Monoclinic CdPbC4N4S4 from first principles

CdPbC4N4S4 was modelled from PbC2N2S2 (C2/c) by replacing 50% of the Pb by Ba in an ordered pattern, then replacing Ba by Cd.

HSE06: hybrid DFT (our DFT code), gave the structure
r2SCAN: meta-GGA DFT (our DFT code), relaxed for itself
r2SCAN+SOC: meta-GGA DFT (our DFT code), relaxed for itself

Computing times, on virtual CPUs of a shared AMD EPYC server
Method | k-points | One run
HSE06 (our DFT code) | 3×3×2 | 1.7 min on 1 CPU
r2SCAN (our DFT code) | 5×5×3 | 83 s on 1 CPU
r2SCAN+SOC (our DFT code) | 5×5×3 | 2.3 min on 6 CPUs
DD-r2SCANH (VASP) | 3×3×2 | not given
One run is the wall time to compute the 14-atom cell from scratch, at fixed geometry with those k-points, plus any analysis of its bands, orbitals and charges, which differs between methods. One run of DD-r2SCANH (VASP) leaves out the run for its permittivity. Semilocal runs correct the energies, forces and stresses of HSE06 (our DFT code) for a coarse k-mesh, and a single run's time leaves them out.

The cell's proportions changed by 55% as it relaxed. The formation energy's elemental references include diamond-cubic C and the S8 molecule. The HSE06 k-mesh is coarse, which can put its gap about 0.05 eV off.

The crystal is monoclinic (C2). Its primitive cell in POSCAR format:
CdPbC4N4S4
1.0
7.2675 -2.8398 0.3207
7.2675 2.8398 0.3207
0.1519 0 7.5487
C N S Cd Pb
4 4 4 1 1
Direct
0.7388 0.4799 0.893
0.2727 0.5326 0.1242
0.5201 0.2612 0.607
0.4674 0.7273 0.3758
0.8606 0.2705 0.9412
0.1232 0.7509 0.0925
0.7295 0.1394 0.5588
0.2491 0.8768 0.4075
0.7693 0.523 0.3392
0.2324 0.429 0.6688
0.477 0.2307 0.1608
0.571 0.7676 0.8312
0.8716 0.1284 0.25
0.1173 0.8827 0.75

At 0 K, HSE06 finds no imaginary vibration at the zone centre. In HSE06 it is unstable against its elements.

Band gap (eV): HSE06 gives 3.65, r2SCAN gives 3.00, r2SCAN+SOC gives 2.74
Formation energy (eV/atom): HSE06 gives 0.134, r2SCAN gives 0.035, r2SCAN+SOC gives 0.057
Volume per atom (Å³): HSE06 gives 22.24, r2SCAN gives 20.24, r2SCAN+SOC gives 20.24
Harmonic-mean electron mass (m_e): r2SCAN gives 1.247

In HSE06 the gap is indirect. The hybrid DD-r2SCANH in the program VASP disagrees on the band gap, giving 4.82 eV.